Relaxed structures: InAl2P3

Biaxial strain was applied to InAl2P3 in the (010) plane. Positive strain is tensile. Indices refer to the conventional cell of the ordered crystal (Pmm2). On the cubic axes of the simpler crystal in which Al and In aren't told apart, (010) is of the type {110}. The atoms and the rest of the lattice relaxed, so that the only stress is the imposed one.

InAl2P3 (Pmm2), relaxed in PBE (VASP):
{"group": "Pmm2", "cell": {"a": 3.991, "b": 11.995, "c": 5.647}, "sites": [["Al", "1a", 0, 0, 0.0031], ["Al", "1d", 0.5, 0.5, 0.4974], ["Al", "2h", 0.5, 0.1599, 0.5016], ["In", "2g", 0, 0.3285, 0.9994], ["P", "1b", 0, 0.5, 0.2668], ["P", "1c", 0.5, 0, 0.7611], ["P", "2g", 0, 0.1553, 0.2645], ["P", "2h", 0.5, 0.3306, 0.7204]]}

InAl2P3 (Pmm2), relaxed in MS2 (VASP):
{"group": "Pmm2", "cell": {"a": 3.954, "b": 11.897, "c": 5.611}, "sites": [["Al", "1a", 0, 0, 0.0022], ["Al", "1d", 0.5, 0.5, 0.4982], ["Al", "2h", 0.5, 0.1601, 0.5012], ["In", "2g", 0, 0.3289, 0.0003], ["P", "1b", 0, 0.5, 0.2672], ["P", "1c", 0.5, 0, 0.7604], ["P", "2g", 0, 0.1552, 0.2638], ["P", "2h", 0.5, 0.3307, 0.7206]]}

InAl2P3 (Pmm2), -1.2% biaxial strain in the (010) plane, relaxed in PBE (VASP):
{"group": "Pmm2", "cell": {"a": 3.943, "b": 12.089, "c": 5.579}, "sites": [["Al", "1a", 0, 0, 0.0038], ["Al", "1d", 0.5, 0.5, 0.4993], ["Al", "2h", 0.5, 0.16, 0.5029], ["In", "2g", 0, 0.3283, 0.0017], ["P", "1b", 0, 0.5, 0.2653], ["P", "1c", 0.5, 0, 0.7596], ["P", "2g", 0, 0.1552, 0.2632], ["P", "2h", 0.5, 0.3305, 0.7183]]}

InAl2P3 (Pmm2), -2.4% biaxial strain in the (010) plane, relaxed in PBE (VASP):
{"group": "Pmm2", "cell": {"a": 3.896, "b": 12.192, "c": 5.511}, "sites": [["Al", "1a", 0, 0, 0.0048], ["Al", "1d", 0.5, 0.5, 0.5013], ["Al", "2h", 0.5, 0.1601, 0.5045], ["In", "2g", 0, 0.3282, 0.0041], ["P", "1b", 0, 0.5, 0.2636], ["P", "1c", 0.5, 0, 0.7578], ["P", "2g", 0, 0.1551, 0.2616], ["P", "2h", 0.5, 0.3304, 0.716]]}

InAl2P3 (Pmm2), -3.6% biaxial strain in the (010) plane, relaxed in PBE (VASP):
{"group": "Pmm2", "cell": {"a": 3.848, "b": 12.304, "c": 5.444}, "sites": [["Al", "1a", 0, 0, 0.006], ["Al", "1d", 0.5, 0.5, 0.5036], ["Al", "2h", 0.5, 0.1603, 0.5064], ["In", "2g", 0, 0.328, 0.0068], ["P", "1b", 0, 0.5, 0.2617], ["P", "1c", 0.5, 0, 0.7557], ["P", "2g", 0, 0.155, 0.2599], ["P", "2h", 0.5, 0.3304, 0.7133]]}

InAl2P3 (Pmm2), -3.6% biaxial strain in the (010) plane, relaxed in MS2 (VASP):
{"group": "Pmm2", "cell": {"a": 3.812, "b": 12.221, "c": 5.409}, "sites": [["Al", "1a", 0, 0, 0.0057], ["Al", "1d", 0.5, 0.5, 0.5038], ["Al", "2h", 0.5, 0.1605, 0.5065], ["In", "2g", 0, 0.328, 0.0078], ["P", "1b", 0, 0.5, 0.2611], ["P", "1c", 0.5, 0, 0.7553], ["P", "2g", 0, 0.1548, 0.2595], ["P", "2h", 0.5, 0.3305, 0.7132]]}

InAl2P3 (Pmm2), -3.6% biaxial strain in the (010) plane, other dimensions held, relaxed in PBE (VASP):
{"group": "Pmm2", "cell": {"a": 3.848, "b": 11.995, "c": 5.444}, "sites": [["Al", "1a", 0, 0, 0.0039], ["Al", "1d", 0.5, 0.5, 0.5016], ["Al", "2h", 0.5, 0.1599, 0.5045], ["In", "2g", 0, 0.328, 0.0044], ["P", "1b", 0, 0.5, 0.2637], ["P", "1c", 0.5, 0, 0.7579], ["P", "2g", 0, 0.1549, 0.262], ["P", "2h", 0.5, 0.3304, 0.7155]]}
